Computed properties of Sc2Pd2Ge (C2/c)

The starting structure is a calculated one from the Alexandria database (agm002354706).

We optimised the atoms and lattice with plane-wave r2SCAN in our DFT code, keeping the symmetry. We then ran the hybrid HSE06 (our DFT code) on the result. For comparison we relaxed it with PBEsol (our DFT code) and the machine-learned potential PET-OMat-S.

Computing times, on virtual CPUs of a shared AMD EPYC server
Method | k-points | One run
r2SCAN (our DFT code) | 7×7×5 | 77 s on 1 CPU
r2SCAN (VASP) | 7×7×5 | not given
PBEsol (our DFT code) | 7×7×5 | 59 s on 1 CPU
r2SCAN+D3(BJ)+SOC (our DFT code) | 7×7×5 | 75 s on 4 CPUs
HSE06 (our DFT code) | 7×7×5 | 74 s on 8 CPUs
PET-OMat-S | n/a | under 1 s on 1 CPU
One run is the wall time to compute the 10-atom cell from scratch, at fixed geometry with those k-points, plus any analysis of its bands, orbitals and charges, which differs between methods.

HSE06 tends to make a metal's bands too wide and its moments too large, so a GGA is often nearer to measurement. The density of states is a broadened average over interpolated bands, and can be 20% or more from the value at the Fermi level itself.

{"space_group": "C2/c (No. 15)", "abc_angstrom": [9.15, 5.826, 7.055], "angles": [90, 110.24, 90], "sites": [["Sc", "8f", 0.1651, 0.11, 0.1583], ["Ge", "4e", 0, 0.7344, 0.25], ["Pd", "8f", 0.1142, 0.3731, 0.4623]]}

Property | Method and value
Formation energy (eV/atom) | r2SCAN gives −0.926, PBEsol gives −0.913, PET-OMat-S gives −0.876
Volume per atom (Å³) | r2SCAN gives 17.64, PBEsol gives 17.23, PET-OMat-S gives 17.96
Bulk modulus (GPa) | PBEsol gives 124, PET-OMat-S gives 110
Density of states at E_F (states/eV per atom) | r2SCAN gives 0.45, HSE06 gives 0.33, PBEsol gives 0.52
Shear modulus (GPa) | PBEsol gives 44, PET-OMat-S gives 39
Debye temperature from elasticity (K) | PBEsol gives 318, PET-OMat-S gives 304
Highest phonon at Γ (cm⁻¹) | PBEsol gives 242, PET-OMat-S gives 228

It has no band gap in r2SCAN. It has none in HSE06 either.

At 0 K, PBEsol finds no imaginary vibration at the zone centre.